Relaxed structures: Mg2GeO2Se2

A uniaxial stress strained Mg2GeO2Se2 along [010]. Positive strain is tensile. Indices refer to the conventional cell of the ordered crystal (Cm). The atoms and the rest of the lattice relaxed, so that the only stress is the imposed one.

Mg2GeO2Se2 (Cm), -1.5% uniaxial strain along [010], relaxed in PBEsol (VASP):
{"group": "Cm", "cell": {"a": 10.859, "b": 9.072, "c": 5.614, "beta": 91.44}, "sites": [["Ge", "2a", 0.2199, 0.5, 0.896], ["Ge", "2a", 0.2679, 0, 0.2267], ["Mg", "2a", 0.0409, 0, 0.7979], ["Mg", "2a", 0.4621, 0, 0.5441], ["Mg", "4b", 0.3081, 0.3393, 0.4376], ["O", "2a", 0.2633, 0.5, 0.2021], ["O", "2a", 0.3573, 0.5, 0.7005], ["O", "4b", 0.3577, 0.145, 0.3569], ["Se", "2a", 0.0523, 0, 0.2884], ["Se", "2a", 0.2814, 0, 0.8285], ["Se", "4b", 0.1117, 0.3021, 0.7134]]}

Mg2GeO2Se2 (Cm), -3% uniaxial strain along [010], relaxed in PBEsol (VASP):
{"group": "Cm", "cell": {"a": 10.87, "b": 8.933, "c": 5.618, "beta": 90.95}, "sites": [["Ge", "2a", 0.2184, 0.5, 0.9015], ["Ge", "2a", 0.2701, 0, 0.2206], ["Mg", "2a", 0.0402, 0, 0.801], ["Mg", "2a", 0.4632, 0, 0.5372], ["Mg", "4b", 0.3065, 0.3386, 0.4431], ["O", "2a", 0.2614, 0.5, 0.2064], ["O", "2a", 0.3561, 0.5, 0.7045], ["O", "4b", 0.3605, 0.1465, 0.3492], ["Se", "2a", 0.0549, 0, 0.2897], ["Se", "2a", 0.2825, 0, 0.8227], ["Se", "4b", 0.1096, 0.3008, 0.7159]]}

Mg2GeO2Se2 (Cm), -4.5% uniaxial strain along [010], relaxed in PBEsol (VASP):
{"group": "Cm", "cell": {"a": 10.898, "b": 8.795, "c": 5.62, "beta": 90.56}, "sites": [["Ge", "2a", 0.2171, 0.5, 0.9068], ["Ge", "2a", 0.2724, 0, 0.2143], ["Mg", "2a", 0.0395, 0, 0.8046], ["Mg", "2a", 0.4644, 0, 0.5302], ["Mg", "4b", 0.3043, 0.3373, 0.4489], ["O", "2a", 0.2595, 0.5, 0.2111], ["O", "2a", 0.3549, 0.5, 0.7086], ["O", "4b", 0.3634, 0.1483, 0.3413], ["Se", "2a", 0.0581, 0, 0.2905], ["Se", "2a", 0.2836, 0, 0.8163], ["Se", "4b", 0.1075, 0.2997, 0.7186]]}

Mg2GeO2Se2 (Cm), -4.5% uniaxial strain along [010], other dimensions held, relaxed in PBEsol (VASP):
{"group": "Cm", "cell": {"a": 10.841, "b": 8.795, "c": 5.604, "beta": 91.8}, "sites": [["Ge", "2a", 0.2181, 0.5, 0.9069], ["Ge", "2a", 0.2708, 0, 0.2125], ["Mg", "2a", 0.0406, 0, 0.804], ["Mg", "2a", 0.465, 0, 0.5302], ["Mg", "4b", 0.3038, 0.3367, 0.4512], ["O", "2a", 0.2593, 0.5, 0.2136], ["O", "2a", 0.3555, 0.5, 0.7105], ["O", "4b", 0.3626, 0.1486, 0.3414], ["Se", "2a", 0.0566, 0, 0.2863], ["Se", "2a", 0.2849, 0, 0.8145], ["Se", "4b", 0.1082, 0.299, 0.7181]]}
